Crystal record: YTaSe2S4 (Pm)

YTaSe2S4 was built from YTaS6 (Pm; itself made from TiS3 by substitution) by replacing 33.3% of the S by Se in an ordered pattern.

We optimised the atoms and lattice with plane-wave r2SCAN+D3(BJ) in VASP, keeping the symmetry. For comparison we relaxed it with PBE+D3(BJ) (VASP).

Computing times, on virtual CPUs of a shared server
Method | k-points | One run
r2SCAN+D3(BJ) (VASP) | 8×11×4 | not given
r2SCAN+D3(BJ) (GPAW) | 8×11×4 | 4.4 min on 8 CPUs
PBE+D3(BJ) (VASP) | 8×11×4 | not given
One run is the wall time to compute the 8-atom cell from scratch, at fixed geometry with those k-points, plus any analysis of its bands, orbitals and charges, which differs between methods.

The density of states is a broadened average over interpolated bands, and can be 20% or more from the value at the Fermi level itself. The formation energy's elemental references include the S8 molecule.

The crystal is monoclinic, Pm (No. 6), with a = 5.237 Å, b = 3.579 Å, c = 9.370 Å, β = 96.7°. Its sites are S 1b (0.872, 1/2, 0.173), 1b (0.753, 1/2, 0.528), 1a (0.540, 0, 0.835), 1b (0.484, 1/2, 0.175); Se 1a (0.126, 0, 0.871), 1a (0.231, 0, 0.424); Y 1b (0.280, 1/2, 0.657); Ta 1a (0.713, 0, 0.337).

Its r2SCAN+D3(BJ) energy of mixing from YTaS6 and YTaSe6 in the Pm structure is +10 meV/atom.

Property | Method and value
Formation energy (eV/atom) | r2SCAN+D3(BJ) gives −1.153, PBE+D3(BJ) gives −1.038
Volume per atom (Å³) | r2SCAN+D3(BJ) gives 21.80, PBE+D3(BJ) gives 21.26
Density of states within 0.4 eV of E_F (states/eV per atom) | r2SCAN+D3(BJ) gives 0.19, PBE+D3(BJ) gives 0.22

It has no band gap in r2SCAN+D3(BJ), and the states at the Fermi level are mainly Ta d, Se p and S p.